Relaxed structures: SnGe3

One point defect at a time was put into SnGe3: Sn-on-Ge antisite (site 2 of 6); Ge vacancy (site 5 of 6); H interstitial. The perfect cell has 32 atoms. Its lattice was held, and the atoms relaxed.

A neutral Sn-on-Ge antisite (site 2 of 6) in SnGe3 (P3m1), 32-atom cell, relaxed in PBE (GPAW):
{"group": "P3m1", "cell": {"a": 8.471, "c": 13.856}, "sites": [["Ge", "1a", 0, 0, 0.1017], ["Ge", "1a", 0, 0, 0.5941], ["Ge", "1b", "1/3", "2/3", 0.8577], ["Ge", "1c", "2/3", "1/3", 0.1488], ["Ge", "1c", "2/3", "1/3", 0.3301], ["Ge", "3d", 0.001, 0.5005, 0.5915], ["Ge", "3d", 0.167, 0.334, 0.3313], ["Ge", "3d", 0.1674, 0.3347, 0.1505], ["Ge", "3d", 0.3466, 0.1733, 0.8549], ["Ge", "3d", 0.5002, 0.0004, 0.0938], ["Ge", "3d", 0.5004, 0.0008, 0.9131], ["Sn", "1a", 0, 0, 0.4015], ["Sn", "1a", 0, 0, 0.9119], ["Sn", "1b", "1/3", "2/3", 0.6628], ["Sn", "3d", 0.3361, 0.168, 0.6614], ["Sn", "3d", 0.5, 0.0001, 0.4005]]}

A neutral Ge vacancy (site 5 of 6) in SnGe3 (P3m1), 32-atom cell, relaxed in PBE (GPAW):
{"group": "P3m1", "cell": {"a": 8.471, "c": 13.856}, "sites": [["Ge", "1b", "1/3", "2/3", 0.15], ["Ge", "1b", "1/3", "2/3", 0.3379], ["Ge", "1c", "2/3", "1/3", 0.0934], ["Ge", "1c", "2/3", "1/3", 0.5896], ["Ge", "1c", "2/3", "1/3", 0.9125], ["Ge", "3d", 0.153, 0.3059, 0.6016], ["Ge", "3d", 0.1663, 0.3326, 0.0877], ["Ge", "3d", 0.1739, 0.3479, 0.9054], ["Ge", "3d", 0.3307, 0.1653, 0.3286], ["Ge", "3d", 0.3316, 0.1658, 0.1458], ["Ge", "3d", 0.5025, 0.005, 0.85], ["Sn", "1a", 0, 0, 0.718], ["Sn", "1c", "2/3", "1/3", 0.3972], ["Sn", "3d", 0.0042, 0.5021, 0.6557], ["Sn", "3d", 0.1639, 0.3279, 0.4064]]}

A neutral H interstitial in SnGe3 (P3m1), 32-atom cell, relaxed in PBE (GPAW):
33
Lattice="8.4707 0 0 -4.2354 7.3359 0 0 0 13.8559" pbc="T T T"
Ge 4.243 0.002 1.347
Ge 2.131 3.659 1.327
Ge 6.354 3.659 1.347
Ge -4.208 7.318 1.382
Ge 0.016 2.443 2.087
Ge 4.235 2.444 2.096
Ge -2.096 6.099 2.116
Ge 2.126 6.098 2.087
Ge 0.002 2.442 4.605
Ge 4.231 2.446 4.611
Ge -2.134 6.121 4.622
Ge 2.12 6.111 4.605
Sn -2.116 3.673 5.541
Sn -0.005 7.33 5.541
Sn 8.456 0.007 5.587
Sn 2.115 3.668 5.563
Ge -2.118 3.716 8.188
Ge 2.12 3.665 8.221
Ge -0.043 7.31 8.188
Ge 8.433 0.02 8.254
Sn 6.277 1.265 9.095
Sn 2.107 1.221 9.177
Sn 0.009 4.884 9.188
Sn 4.23 4.898 9.177
Ge 5.966 1.445 11.752
Ge 2.18 1.255 11.872
Ge 4.237 4.818 11.872
Ge 0.004 4.887 11.89
H 7.406 0.613 12.207
Ge -2.12 3.73 12.709
Ge 2.112 3.67 12.692
Ge -0.056 7.304 12.709
Ge -3.893 7.137 12.784
